Crystal record: Tl14Mn2O9 (P3)

The starting structure is that of Na14Mn2O9 (P3), with Na replaced by Tl.

Method
VASP relaxed the atoms and the lattice in PBE+U, with PBE PAW potentials (O, Mn_pv, Tl_d), a 520 eV cutoff, Gaussian smearing of 0.05 eV, U = 3.9 eV on Mn d and 3×3×3 k-points along the computed cell's own vectors. r2SCAN was run once at that geometry, with no U, from the same starting spins. The spins are collinear and spin–orbit coupling is left out, so no moment has an orbital part. An atom's moment is the part within a sphere round it, so the atoms' moments needn't add up to the cell's. In a test, such moments on V to Ni lay typically 0.2 to 0.4 μB from measured ordered moments. In a test, a search of spin orders like the one below ended with antiparallel spins for three in four known antiferromagnets, and with parallel ones for seven in eight ferromagnets.

Computing times, on virtual CPUs of a shared Intel Xeon server
Method | k-points | Work | Runs | Total CPU time
PBE+U (VASP) | 3×3×3 | 1 cell of 25 atoms, relaxed | 6 | 4.2 h
r2SCAN (VASP) | 3×3×3 | 1 cell of 25 atoms, fixed geometry | 1 | 80 min
A total includes any relaxation, mostly from another method's geometry, and further runs for band edges, spin states, other properties or references, whose cells and meshes can differ.

The atoms moved far, or the cell changed much in shape, as it relaxed. So its bonds may not be those of the starting structure. The PBE+U formation energy is against the pure elements, each relaxed by the same method but with no U on Mn. It includes the fitted corrections of Wang et al. (2021) that the Materials Project uses: −0.687 eV for each O and −1.668 eV for each Mn. In a test on known compounds, such values lay typically 0.05 eV per atom from measured enthalpies, and over 0.18 in one case of ten. It doesn't show whether the crystal is stable against other compounds.

Structure
The crystal is trigonal, P3 (No. 143), with a = 9.287 Å, c = 8.693 Å. These and the sites are of the conventional cell, and the computed one has 25 atoms.

Element | Site | Position | Spin moment in PBE+U (μB) | Spin moment in r2SCAN (μB)
O | 1b | 1/3, 2/3, 0.1834 | 0.04 | 0.06
O | 1c | 2/3, 1/3, 0.9060 | −0.04 | −0.07
O | 1a | 0, 0, 0.6855 | 0.00 | 0.00
O | 3d | 0.4184, 0.2534, 0.6371 | −0.02 | −0.05
O | 3d | 0.1777, 0.4097, 0.4462 | 0.01 | 0.04
Mn | 1b | 1/3, 2/3, 0.4295 | 4.51 | 4.36
Mn | 1c | 2/3, 1/3, 0.6611 | −4.49 | −4.32
Tl | 1a | 0, 0, 0.9546 | 0.00 | 0.00
Tl | 1a | 0, 0, 0.4224 | 0.00 | 0.00
Tl | 3d | 0.0520, 0.3127, 0.6940 | 0.00 | 0.00
Tl | 3d | 0.6462, 0.0559, 0.3984 | 0.00 | 0.00
Tl | 3d | 0.1016, 0.3946, 0.1696 | 0.00 | 0.00
Tl | 3d | 0.4127, 0.3330, 0.9072 | 0.00 | 0.00

Results
Property | Method and value
Net spin moment of the 25-atom cell | PBE+U gives 0.00 μB, r2SCAN gives 0.00 μB
Formation energy | PBE+U gives −0.923 eV/atom
Volume | PBE+U gives 25.97 Å³ per atom

In PBE+U the state given has antiparallel spins that cancel, and a gap at the computed k-points. Its spins started with sizes of 5 μB on Mn. The crystal was first relaxed from a start with parallel spins, and one other pattern of signs was then tried at that geometry. That lay 5 meV per atom of Mn below the first state, so it was relaxed in its turn and is the one given. The first had parallel spins, with a net moment of 10.00 μB for this cell. So small a difference leaves the true order open. The relaxation kept the symmetry of the atoms and their starting spins. Any distortions of under 0.02 Å were then averaged out.